Relaxed structures: YNiP

One point defect at a time was put into YNiP: P vacancy; P-on-Ni antisite; C interstitial. The perfect cell has 36 atoms. Its lattice was held, and the atoms relaxed.

A neutral P vacancy in YNiP (P63/mmc), 36-atom cell, relaxed in r2SCAN:
{"group": "P31m", "cell": {"a": 6.704, "c": 15.582}, "sites": [["Ni", "1a", 0, 0, 0.6232], ["Ni", "1a", 0, 0, 0.8726], ["Ni", "2b", "1/3", "2/3", 0.6267], ["Ni", "2b", "1/3", "2/3", 0.8722], ["Ni", "3c", 0, 0.667, 0.1309], ["Ni", "3c", 0, 0.6733, 0.3721], ["P", "1a", 0, 0, 0.1261], ["P", "2b", "1/3", "2/3", 0.1233], ["P", "2b", "1/3", "2/3", 0.3766], ["P", "3c", 0, 0.6664, 0.6218], ["P", "3c", 0, 0.6668, 0.8767], ["Y", "3c", 0, 0.3326, 0.7493], ["Y", "3c", 0, 0.333, 0.0007], ["Y", "3c", 0, 0.334, 0.4987], ["Y", "3c", 0, 0.3364, 0.251]]}

A neutral P vacancy in YNiP (P63/mmc), 36-atom cell, relaxed in PBEsol:
{"group": "P31m", "cell": {"a": 6.675, "c": 15.317}, "sites": [["Ni", "1a", 0, 0, 0.6236], ["Ni", "1a", 0, 0, 0.8726], ["Ni", "2b", "1/3", "2/3", 0.6268], ["Ni", "2b", "1/3", "2/3", 0.8722], ["Ni", "3c", 0, 0.6673, 0.1309], ["Ni", "3c", 0, 0.6759, 0.3724], ["P", "1a", 0, 0, 0.126], ["P", "2b", "1/3", "2/3", 0.1231], ["P", "2b", "1/3", "2/3", 0.3764], ["P", "3c", 0, 0.6665, 0.6219], ["P", "3c", 0, 0.6668, 0.8765], ["Y", "3c", 0, 0.3327, 0.7494], ["Y", "3c", 0, 0.3331, 0.0005], ["Y", "3c", 0, 0.3348, 0.499], ["Y", "3c", 0, 0.3373, 0.2508]]}

A neutral P-on-Ni antisite in YNiP (P63/mmc), 36-atom cell, relaxed in r2SCAN:
{"group": "P31m", "cell": {"a": 6.704, "c": 15.582}, "sites": [["Ni", "1a", 0, 0, 0.6263], ["Ni", "2b", "1/3", "2/3", 0.6277], ["Ni", "2b", "1/3", "2/3", 0.873], ["Ni", "3c", 0, 0.6669, 0.373], ["Ni", "3c", 0, 0.6673, 0.1271], ["P", "1a", 0, 0, 0.1254], ["P", "1a", 0, 0, 0.3762], ["P", "1a", 0, 0, 0.8756], ["P", "2b", "1/3", "2/3", 0.124], ["P", "2b", "1/3", "2/3", 0.3766], ["P", "3c", 0, 0.6364, 0.8752], ["P", "3c", 0, 0.6649, 0.6228], ["Y", "3c", 0, 0.3244, 0.747], ["Y", "3c", 0, 0.3281, 0.0029], ["Y", "3c", 0, 0.3333, 0.4995], ["Y", "3c", 0, 0.3343, 0.2505]]}

A neutral P-on-Ni antisite in YNiP (P63/mmc), 36-atom cell, relaxed in PBEsol:
{"group": "P31m", "cell": {"a": 6.675, "c": 15.317}, "sites": [["Ni", "1a", 0, 0, 0.6261], ["Ni", "2b", "1/3", "2/3", 0.6277], ["Ni", "2b", "1/3", "2/3", 0.8736], ["Ni", "3c", 0, 0.6666, 0.3731], ["Ni", "3c", 0, 0.667, 0.1272], ["P", "1a", 0, 0, 0.1256], ["P", "1a", 0, 0, 0.3759], ["P", "1a", 0, 0, 0.8755], ["P", "2b", "1/3", "2/3", 0.1239], ["P", "2b", "1/3", "2/3", 0.3764], ["P", "3c", 0, 0.64, 0.8749], ["P", "3c", 0, 0.6648, 0.6228], ["Y", "3c", 0, 0.324, 0.7475], ["Y", "3c", 0, 0.3277, 0.0025], ["Y", "3c", 0, 0.3331, 0.4995], ["Y", "3c", 0, 0.3341, 0.2505]]}

A neutral C interstitial in YNiP (P63/mmc), 36-atom cell, relaxed in r2SCAN:
{"group": "P-62m", "cell": {"a": 6.704, "c": 15.582}, "sites": [["C", "1b", 0, 0, 0.5], ["Ni", "2e", 0, 0, 0.387], ["Ni", "4h", "1/3", "2/3", 0.3756], ["Ni", "6i", 0, 0.6657, 0.1214], ["P", "2e", 0, 0, 0.1248], ["P", "4h", "1/3", "2/3", 0.1249], ["P", "6i", 0, 0.6609, 0.3651], ["Y", "3f", 0, 0.333, 0], ["Y", "3g", 0, 0.3532, 0.5], ["Y", "6i", 0, 0.3288, 0.2462]]}

A neutral C interstitial in YNiP (P63/mmc), 36-atom cell, relaxed in PBEsol:
{"group": "P-62m", "cell": {"a": 6.675, "c": 15.317}, "sites": [["C", "1b", 0, 0, 0.5], ["Ni", "2e", 0, 0, 0.3845], ["Ni", "4h", "1/3", "2/3", 0.3749], ["Ni", "6i", 0, 0.6657, 0.1212], ["P", "2e", 0, 0, 0.1246], ["P", "4h", "1/3", "2/3", 0.125], ["P", "6i", 0, 0.6617, 0.3656], ["Y", "3f", 0, 0.3328, 0], ["Y", "3g", 0, 0.3519, 0.5], ["Y", "6i", 0, 0.3288, 0.246]]}
